Relaxed structures: NiSe

One point defect at a time was put into NiSe: Se vacancy; Ni-on-Se antisite. The perfect cell has 32 atoms. Its lattice was held, and the atoms relaxed.

A neutral Se vacancy in NiSe (P63/mmc), 32-atom cell, relaxed in r2SCAN (VASP):
{"group": "P-6m2", "cell": {"a": 7.304, "c": 10.524}, "sites": [["Ni", "2h", "1/3", "2/3", 0.1232], ["Ni", "2h", "1/3", "2/3", 0.3708], ["Ni", "6n", 0.3283, 0.1641, 0.3753], ["Ni", "6n", 0.3599, 0.1799, 0.1277], ["Se", "1b", 0, 0, 0.5], ["Se", "2i", "2/3", "1/3", 0.2663], ["Se", "3j", 0.5033, 0.0066, 0], ["Se", "3k", 0.0082, 0.5041, 0.5], ["Se", "6n", 0.1624, 0.3248, 0.2378]]}

A neutral Se vacancy in NiSe (P63/mmc), 32-atom cell, relaxed in PBEsol (Quantum ESPRESSO):
{"group": "P-6m2", "cell": {"a": 7.298, "c": 10.206}, "sites": [["Ni", "2h", "1/3", "2/3", 0.124], ["Ni", "2h", "1/3", "2/3", 0.3714], ["Ni", "6n", 0.3281, 0.164, 0.3752], ["Ni", "6n", 0.3578, 0.1789, 0.1275], ["Se", "1b", 0, 0, 0.5], ["Se", "2i", "2/3", "1/3", 0.2657], ["Se", "3j", 0.5022, 0.0043, 0], ["Se", "3k", 0.0074, 0.5037, 0.5], ["Se", "6n", 0.1623, 0.3245, 0.2387]]}

A neutral Ni-on-Se antisite in NiSe (P63/mmc), 32-atom cell, relaxed in r2SCAN (VASP):
{"group": "P-6m2", "cell": {"a": 7.304, "c": 10.524}, "sites": [["Ni", "1a", 0, 0, 0], ["Ni", "2h", "1/3", "2/3", 0.1245], ["Ni", "2h", "1/3", "2/3", 0.3729], ["Ni", "6n", 0.334, 0.167, 0.3746], ["Ni", "6n", 0.3353, 0.1677, 0.1239], ["Se", "1b", 0, 0, 0.5], ["Se", "2i", "2/3", "1/3", 0.2552], ["Se", "3j", 0.501, 0.0019, 0], ["Se", "3k", 0.0053, 0.5027, 0.5], ["Se", "6n", 0.1626, 0.3252, 0.2408]]}

A neutral Ni-on-Se antisite in NiSe (P63/mmc), 32-atom cell, relaxed in PBEsol (Quantum ESPRESSO):
{"group": "P-6m2", "cell": {"a": 7.298, "c": 10.206}, "sites": [["Ni", "1a", 0, 0, 0], ["Ni", "2h", "1/3", "2/3", 0.1252], ["Ni", "2h", "1/3", "2/3", 0.3736], ["Ni", "6n", 0.3342, 0.1671, 0.3748], ["Ni", "6n", 0.3351, 0.1676, 0.1242], ["Se", "1b", 0, 0, 0.5], ["Se", "2i", "2/3", "1/3", 0.2531], ["Se", "3j", 0.5002, 0.0005, 0], ["Se", "3k", 0.004, 0.502, 0.5], ["Se", "6n", 0.1628, 0.3255, 0.242]]}
